Relaxed structures: In2PAs

In In2PAs, one In atom in 16 (site 1 of 8) was replaced by Mg, Si or Fe. All runs used one cell of 32 atoms, in which the atoms and the lattice relaxed.

Mg substituting for In (site 1 of 8) in In2PAs (Cm), 1 in 16, relaxed in r2SCAN:
32
Lattice="-7.0453 2.1021 -0.011 0.001 8.4117 -0.0003 -4.5064 -2.1028 -14.5645" pbc="T T T"
As -4.507 6.302 -14.556
As -4.517 2.11 -14.531
In -8.972 0.019 -14.008
In -8.993 4.184 -14.031
P -8.348 2.108 -12.701
P -8.34 6.302 -12.708
Mg -5.869 2.104 -12.322
In -5.815 6.309 -12.251
As -5.141 0.048 -10.887
As -5.126 4.158 -10.893
In -9.593 2.094 -10.48
In -9.583 6.317 -10.458
P -8.957 4.202 -9.124
P -8.954 8.416 -9.111
In -6.434 -0.009 -8.613
In -6.435 4.214 -8.624
P -5.783 2.105 -7.292
P -5.785 6.305 -7.273
In -3.244 2.105 -6.932
In -3.246 6.307 -6.923
As -2.567 0.002 -5.491
As -2.567 4.203 -5.485
In -7.008 2.104 -5.049
In -7.009 6.306 -5.03
P -6.412 4.198 -3.692
P -6.406 8.418 -3.7
In -3.901 4.205 -3.209
In -3.896 8.412 -3.214
As -3.21 2.101 -1.784
As -3.206 6.31 -1.791
In -0.59 2.129 -1.433
In -0.59 6.283 -1.447

Mg substituting for In (site 1 of 8) in In2PAs (Cm), 1 in 16, relaxed in PBEsol (doubtful: it relaxed to a cell whose proportions differ from the given one's by over 8%):
32
Lattice="-7.0116 2.0924 -0.0094 0.0027 8.3786 -0.0006 -4.482 -2.0949 -14.5005" pbc="T T T"
As -4.493 2.103 -14.471
As -4.486 6.275 -14.49
In -8.944 4.171 -13.965
In -8.929 0.014 -13.943
P -8.318 2.098 -12.643
P -8.295 6.277 -12.649
Mg -5.847 2.096 -12.27
In -5.781 6.285 -12.187
As -5.117 0.053 -10.838
As -5.098 4.137 -10.846
In -9.546 2.084 -10.425
In -9.531 6.293 -10.409
P -8.911 4.185 -9.085
P -8.907 8.381 -9.069
In -6.402 -0.012 -8.571
In -6.401 4.198 -8.584
P -5.754 2.096 -7.263
P -5.756 6.279 -7.241
In -3.228 2.097 -6.905
In -3.229 6.281 -6.894
As -2.553 0.002 -5.468
As -2.552 4.185 -5.46
In -6.969 2.094 -5.031
In -6.97 6.279 -5.007
P -6.379 4.178 -3.679
P -6.372 8.384 -3.689
In -3.881 4.186 -3.193
In -3.874 8.378 -3.2
As -3.192 2.09 -1.77
As -3.188 6.284 -1.78
In -0.579 2.119 -1.431
In -0.58 6.26 -1.449

Si substituting for In (site 1 of 8) in In2PAs (Cm), 1 in 16, relaxed in r2SCAN:
32
Lattice="-6.988 2.1336 0.007 -0.0022 8.527 -0.0039 -4.4296 -2.1238 -14.3792" pbc="T T T"
As -11.338 0.036 -14.351
As -4.482 2.122 -14.169
In -8.75 0.016 -13.839
In -8.803 4.261 -13.783
P -7.98 2.133 -12.508
P -8.217 6.409 -12.539
Si -5.712 2.134 -12.092
In -5.705 6.403 -12.109
As -5.085 0.151 -10.878
As -5.14 4.125 -10.862
In -9.433 2.17 -10.342
In -9.506 6.368 -10.343
P -8.939 8.53 -9.059
P -8.898 4.274 -8.993
In -6.413 0.037 -8.54
In -6.394 4.232 -8.497
P -5.749 6.411 -7.276
P -5.766 2.123 -7.173
In -3.232 2.126 -6.806
In -3.226 6.407 -6.843
As -2.557 4.276 -5.456
As -2.561 -0.006 -5.425
In -6.946 6.406 -4.993
In -6.962 2.131 -4.898
P -6.369 4.298 -3.625
P -6.395 8.503 -3.598
In -3.86 4.278 -3.173
In -3.884 8.518 -3.155
As -3.172 2.138 -1.811
As -3.204 6.395 -1.757
In -0.592 2.147 -1.37
In -0.598 6.388 -1.323

Si substituting for In (site 1 of 8) in In2PAs (Cm), 1 in 16, relaxed in PBEsol (doubtful: it relaxed to a cell whose proportions differ from the given one's by over 8%):
32
Lattice="-6.9632 2.1258 0.0069 -0.0051 8.4864 -0.0088 -4.4103 -2.104 -14.3218" pbc="T T T"
As -11.288 0.049 -14.295
As -4.462 2.124 -14.119
In -8.709 0.028 -13.781
In -8.77 4.249 -13.73
P -7.955 2.135 -12.458
P -8.189 6.389 -12.491
In -5.689 6.381 -12.074
Si -5.692 2.133 -12.046
As -5.061 0.152 -10.829
As -5.12 4.122 -10.816
In -9.394 2.166 -10.302
In -9.471 6.345 -10.303
P -8.868 4.262 -8.958
P -8.908 8.496 -9.026
In -6.39 0.04 -8.504
In -6.374 4.217 -8.463
P -5.728 6.385 -7.25
P -5.747 2.118 -7.146
In -3.224 2.12 -6.782
In -3.215 6.381 -6.822
As -2.549 0 -5.403
As -2.546 4.261 -5.437
In -6.919 6.379 -4.978
In -6.934 2.126 -4.88
P -6.347 4.283 -3.612
P -6.376 8.468 -3.591
In -3.848 4.262 -3.163
In -3.876 8.48 -3.15
As -3.16 2.131 -1.805
As -3.192 6.37 -1.752
In -0.589 2.138 -1.369
In -0.595 6.358 -1.325

Fe substituting for In (site 1 of 8) in In2PAs (Cm), 1 in 16, spin-polarized, relaxed in r2SCAN:
32
Lattice="-7.0055 2.1158 0.0034 -0.0019 8.4568 0.0002 -4.4504 -2.1134 -14.4" pbc="T T T"
As -11.402 0.014 -14.383
As -4.494 2.102 -14.228
In -8.825 0.027 -13.843
In -8.878 4.21 -13.83
P -8.258 6.344 -12.556
P -8.101 2.122 -12.526
Fe -5.783 2.114 -12.138
In -5.744 6.339 -12.121
As -5.106 0.126 -10.862
As -5.129 4.097 -10.851
In -9.502 2.132 -10.367
In -9.534 6.329 -10.346
P -8.916 4.228 -9.013
P -8.935 8.461 -9.044
In -6.41 0.02 -8.551
In -6.403 4.211 -8.528
P -5.757 6.351 -7.252
P -5.767 2.108 -7.195
In -3.232 2.109 -6.83
In -3.228 6.35 -6.847
As -2.56 -0.004 -5.428
As -2.559 4.234 -5.448
In -6.969 6.348 -4.987
In -6.976 2.112 -4.934
P -6.373 4.247 -3.633
P -6.384 8.441 -3.615
In -3.866 4.237 -3.165
In -3.875 8.452 -3.15
As -3.178 2.12 -1.783
As -3.19 6.34 -1.756
In -0.583 2.145 -1.381
In -0.583 6.312 -1.352

Fe substituting for In (site 1 of 8) in In2PAs (Cm), 1 in 16, spin-polarized, relaxed in PBEsol (doubtful: it relaxed to a cell whose proportions differ from the given one's by over 8%):
32
Lattice="-6.9601 2.0947 -0.001 -0.0007 8.3767 0.0004 -4.4311 -2.0944 -14.3692" pbc="T T T"
As -11.332 0.015 -14.346
As -4.516 2.071 -14.137
In -8.764 0.04 -13.801
In -8.845 4.155 -13.796
P -8.004 2.11 -12.484
P -8.216 6.279 -12.53
Fe -5.765 2.095 -12.119
In -5.714 6.275 -12.083
As -5.103 0.188 -10.87
As -5.117 3.995 -10.848
In -9.452 2.116 -10.371
In -9.485 6.265 -10.33
P -8.863 4.185 -8.999
P -8.891 8.385 -9.038
In -6.376 0.023 -8.551
In -6.361 4.166 -8.521
P -5.723 6.292 -7.251
P -5.737 2.084 -7.18
In -3.216 2.087 -6.825
In -3.21 6.291 -6.843
As -2.544 -0.005 -5.414
As -2.543 4.194 -5.439
In -6.919 6.287 -4.993
In -6.929 2.088 -4.924
P -6.327 4.208 -3.632
P -6.344 8.354 -3.605
In -3.836 4.199 -3.161
In -3.849 8.369 -3.144
As -3.154 2.1 -1.771
As -3.166 6.279 -1.738
In -0.569 2.135 -1.385
In -0.567 6.237 -1.342
